Relaxed structures: TaWN2

Films of TaWN2 with (11-20) faces were cut to different thicknesses. Each has the bulk's composition, and bare surfaces. The in-plane lattice was held at the bulk's, and all atoms relaxed.

TaWN2 (P3m1), relaxed in LDA (VASP):
{"group": "P3m1", "cell": {"a": 3.018, "c": 6.13}, "sites": [["N", "1a", 0, 0, 0.5274], ["N", "1c", "2/3", "1/3", 0.0283], ["Ta", "1a", 0, 0, 0.8491], ["W", "1c", "2/3", "1/3", 0.3452]]}

The (11-20) surface of TaWN2 (P3m1), 4.5 Å film, relaxed in LDA (VASP):
12
Lattice="6.1297 0 0 0 5.2278 0 0 0 16.0136" pbc="T T F"
N 5.862 0.795 6.365
N 2.984 4.288 6.391
Ta 1.026 4.525 6.638
W 3.984 0.73 6.793
Ta 0.802 1.578 8.007
N 2.806 1.985 8.007
N 6.049 3.5 8.007
W 4.007 3.627 8.007
W 3.984 0.73 9.221
Ta 1.026 4.525 9.376
N 5.862 0.795 9.649
N 2.984 4.288 9.622

The (11-20) surface of TaWN2 (P3m1), 6.0 Å film, relaxed in LDA (VASP):
16
Lattice="6.1297 0 0 0 5.2278 0 0 0 17.5204" pbc="T T F"
N 5.908 0.8 6.311
N 3.005 4.483 6.481
Ta 1.029 4.545 6.581
W 4.091 0.788 6.92
N 6.037 3.332 7.643
N 2.719 1.938 8.013
Ta 0.775 1.55 8.1
W 4.02 3.476 8.057
Ta 0.775 4.164 9.421
W 4.02 0.862 9.464
N 2.719 4.552 9.507
N 6.037 0.718 9.877
W 4.091 3.401 10.6
Ta 1.029 1.931 10.939
N 3.005 1.869 11.039
N 5.908 3.414 11.21

The (11-20) surface of TaWN2 (P3m1), 7.5 Å film, relaxed in LDA (VASP):
20
Lattice="6.1297 0 0 0 5.2278 0 0 0 19.0272" pbc="T T F"
N 5.867 0.829 6.209
N 2.891 4.358 6.535
Ta 0.93 4.495 6.571
W 4.058 0.672 6.836
Ta 0.871 1.65 7.793
N 6.024 3.449 7.934
N 2.875 1.789 8.038
W 4.024 3.524 8.083
W 4.071 0.88 9.514
N 0.009 1.068 9.514
Ta 0.836 4.42 9.514
N 2.835 4.376 9.514
W 4.024 3.524 10.944
N 2.875 1.789 10.989
N 6.024 3.449 11.093
Ta 0.871 1.65 11.234
W 4.058 0.672 12.191
N 2.891 4.358 12.492
Ta 0.93 4.495 12.456
N 5.867 0.829 12.818

The (11-20) surface of TaWN2 (P3m1), 9.0 Å film, relaxed in LDA (VASP):
24
Lattice="6.1297 0 0 0 5.2278 0 0 0 20.534" pbc="T T F"
N 3.068 4.357 6.283
N 5.822 0.702 6.358
Ta 1.126 4.479 6.559
W 3.973 0.694 6.853
Ta 0.811 1.744 7.755
N 5.849 3.519 7.768
W 3.839 3.516 8.106
N 2.829 1.713 8.174
Ta 0.855 4.351 9.323
N 0.08 0.973 9.474
W 4.141 0.901 9.572
N 2.854 4.417 9.637
N 2.854 1.803 10.897
W 4.141 3.515 10.962
N 0.08 3.587 11.06
Ta 0.855 1.737 11.211
W 3.839 0.902 12.428
N 2.829 4.327 12.36
N 5.849 0.906 12.766
Ta 0.811 4.357 12.779
W 3.973 3.308 13.681
Ta 1.126 1.866 13.975
N 5.822 3.316 14.177
N 3.068 1.743 14.251
